Relaxed structures: Pt2Al

The outermost plane of Pt on both faces of a (100) film of Pt2Al was replaced by Pd, Ir or Au. The film has 24 atoms in its cell. They relaxed, at the in-plane lattice that an earlier step gave it.

A (100) film of Pt2Al, about 11 Å thick, relaxed in PBEsol:
24
Lattice="4.0621 0 0 0 7.9161 0 0 0 23.2749" pbc="T T F"
Pt 1.016 6.255 6.666
Pt 1.016 3.456 7.339
Al 1.016 0.884 7.353
Al 3.047 4.886 7.566
Pt 3.047 7.412 8.135
Pt 3.047 2.154 8.639
Pt 1.016 5.658 9.23
Pt 1.016 0.531 9.908
Al 1.016 3.156 9.914
Al 3.047 7.075 10.65
Pt 3.047 4.484 10.761
Pt 3.047 1.728 11.382
Pt 1.016 6.188 11.893
Pt 1.016 3.432 12.514
Al 1.016 0.841 12.625
Al 3.047 4.761 13.361
Pt 3.047 7.385 13.367
Pt 3.047 2.258 14.045
Pt 1.016 5.762 14.636
Pt 1.016 0.504 15.14
Al 1.016 3.03 15.709
Pt 3.047 4.46 15.936
Al 3.047 7.032 15.922
Pt 3.047 1.661 16.608

A (100) film of Pt2Al, about 11 Å thick, with Pd for the outermost Pt, relaxed in PBEsol:
24
Lattice="4.0621 0 0 0 7.9161 0 0 0 22.9441" pbc="T T F"
Pd 1.016 6.233 6.457
Al 1.016 0.882 7.233
Pt 1.016 3.442 7.193
Al 3.047 4.836 7.552
Pt 3.047 7.385 7.942
Pt 3.047 2.128 8.489
Pt 1.016 5.663 9.037
Pt 1.016 0.517 9.767
Al 1.016 3.141 9.764
Al 3.047 7.069 10.468
Pt 3.047 4.474 10.571
Pt 3.047 1.729 11.233
Pt 1.016 6.187 11.711
Pt 1.016 3.442 12.373
Al 1.016 0.847 12.476
Al 3.047 4.775 13.18
Pt 3.047 7.399 13.177
Pt 3.047 2.253 13.907
Pt 1.016 5.788 14.455
Pt 1.016 0.531 15.002
Al 1.016 3.08 15.392
Al 3.047 7.035 15.711
Pt 3.047 4.474 15.751
Pd 3.047 1.683 16.487

A (100) film of Pt2Al, about 11 Å thick, with Ir for the outermost Pt, relaxed in PBEsol:
24
Lattice="4.0621 0 0 0 7.9161 0 0 0 22.9441" pbc="T T F"
Ir 1.016 6.208 6.538
Al 1.016 0.841 7.148
Pt 1.016 3.432 7.138
Al 3.047 4.85 7.367
Pt 3.047 7.351 7.979
Pt 3.047 2.124 8.441
Pt 1.016 5.656 9.074
Pt 1.016 0.531 9.711
Al 1.016 3.159 9.713
Al 3.047 7.069 10.491
Pt 3.047 4.493 10.638
Pt 3.047 1.716 11.191
Pt 1.016 6.2 11.753
Pt 1.016 3.423 12.306
Al 1.016 0.847 12.453
Al 3.047 4.757 13.231
Pt 3.047 7.385 13.233
Pt 3.047 2.26 13.87
Pt 1.016 5.792 14.503
Pt 1.016 0.565 14.965
Al 1.016 3.066 15.577
Pt 3.047 4.484 15.806
Al 3.047 7.075 15.796
Ir 3.047 1.708 16.406

A (100) film of Pt2Al, about 11 Å thick, with Au for the outermost Pt, relaxed in PBEsol:
24
Lattice="4.0621 0 0 0 7.9161 0 0 0 22.9441" pbc="T T F"
Au 1.016 6.262 6.408
Al 1.016 0.917 7.21
Pt 1.016 3.466 7.156
Al 3.047 4.781 7.648
Pt 3.047 7.386 7.911
Pt 3.047 2.136 8.45
Pt 1.016 5.617 9.062
Pt 1.016 0.507 9.742
Al 1.016 3.109 9.759
Al 3.047 7.071 10.453
Pt 3.047 4.467 10.584
Pt 3.047 1.71 11.219
Pt 1.016 6.206 11.725
Pt 1.016 3.449 12.36
Al 1.016 0.845 12.491
Al 3.047 4.807 13.185
Pt 3.047 7.409 13.202
Pt 3.047 2.299 13.882
Pt 1.016 5.78 14.494
Pt 1.016 0.53 15.033
Al 1.016 3.135 15.296
Al 3.047 6.999 15.734
Pt 3.047 4.45 15.788
Au 3.047 1.654 16.536
